Relaxed structures: SiGe3

In SiGe3, a fraction x of the Ge atoms was replaced by Sn. Every composition used one cell of 8 atoms with 6 of these sites, and the atoms and the lattice relaxed.

SnSiGe2 (I212121), relaxed in PBEsol:
{"group": "I2_12_12_1", "cell": {"a": 5.835, "b": 5.838, "c": 11.61}, "sites": [["Ge", "4a", 0.2244, 0, 0.25], ["Ge", "4c", 0, 0.25, 0.1222], ["Si", "4b", 0.25, 0.4741, 0], ["Sn", "4c", 0, 0.25, 0.6226]]}
